Relaxed structures: BiSc3SeTe5

In a sheet of BiSc3SeTe5, every Bi atom was replaced by Ga, As or In. Each began in the structure of BiSc3SeTe5, and the atoms and the in-plane lattice relaxed within its symmetry.

A sheet of BiSc3SeTe5, unstable to distortion according to a learned potential, relaxed in PBEsol:
10
Lattice="3.917 0 0 -1.9585 7.3664 0 0 0 20.5538" pbc="T T F"
Te 1.959 4.218 6.483
Te 1.959 0.668 7.159
Sc 0 2.837 8.093
Sc 1.959 6.224 8.318
Se 0 5.154 9.769
Te 1.959 2.108 10.33
Sc 0 1.029 12.196
Bi 1.959 4.506 12.299
Te 0 6.967 13.563
Te 0 3.121 14.04

A sheet of GaSc3SeTe5, unstable to distortion according to a learned potential, relaxed in PBEsol:
10
Lattice="3.7945 0 0 -1.8973 6.7021 0 0 0 20.3313" pbc="T T F"
Te 1.897 4.477 6.374
Te 1.897 1.17 6.804
Sc 0 3.128 8.112
Sc 1.897 6.372 8.259
Se 0 5.329 9.851
Te 1.897 2.171 10.366
Sc 1.897 6.697 11.524
Ga 1.897 3.466 12.783
Te 0 5.628 13.457
Te 0 1.775 13.817

A sheet of AsSc3SeTe5, relaxed in PBEsol:
10
Lattice="3.851 0 0 -1.9255 6.7513 0 0 0 20.308" pbc="T T F"
Te 1.925 4.352 6.441
Te 1.925 0.976 6.919
Sc 0 2.987 8.124
Sc 1.925 6.219 8.355
Se 0 5.191 9.961
Te 1.925 2.008 10.248
Sc 1.925 6.574 11.675
As 1.925 3.722 12.332
Te 0 2.206 13.455
Te 0 6.273 13.719

A sheet of InSc3SeTe5, unstable to distortion according to a learned potential, relaxed in PBEsol:
10
Lattice="3.7997 0 0 -1.8999 6.8984 0 0 0 20.4364" pbc="T T F"
Te 1.9 4.513 6.45
Te 1.9 1.149 6.869
Sc 0 3.139 8.148
Sc 1.9 6.479 8.272
Se 0 5.481 9.909
Te 1.9 2.18 10.379
Sc 0 0.056 11.55
In 1.9 3.717 12.827
Te 0 5.991 13.541
Te 0 1.787 13.921

A sheet of InSc3SeTe5, held on the lattice of BiSc3SeTe5, relaxed in PBEsol:
10
Lattice="3.9246 0 0 -1.9623 7.3625 0 0 0 20.5538" pbc="T T F"
Te 1.962 4.522 6.68
Te 1.962 1.013 6.947
Sc 0 2.997 8.137
Sc 1.962 6.727 8.277
Se 0 6.118 9.992
Te 1.962 2.445 10.424
Sc 0 0.26 11.585
In 1.962 4.1 12.861
Te 0 6.541 13.498
Te 0 2.09 13.849
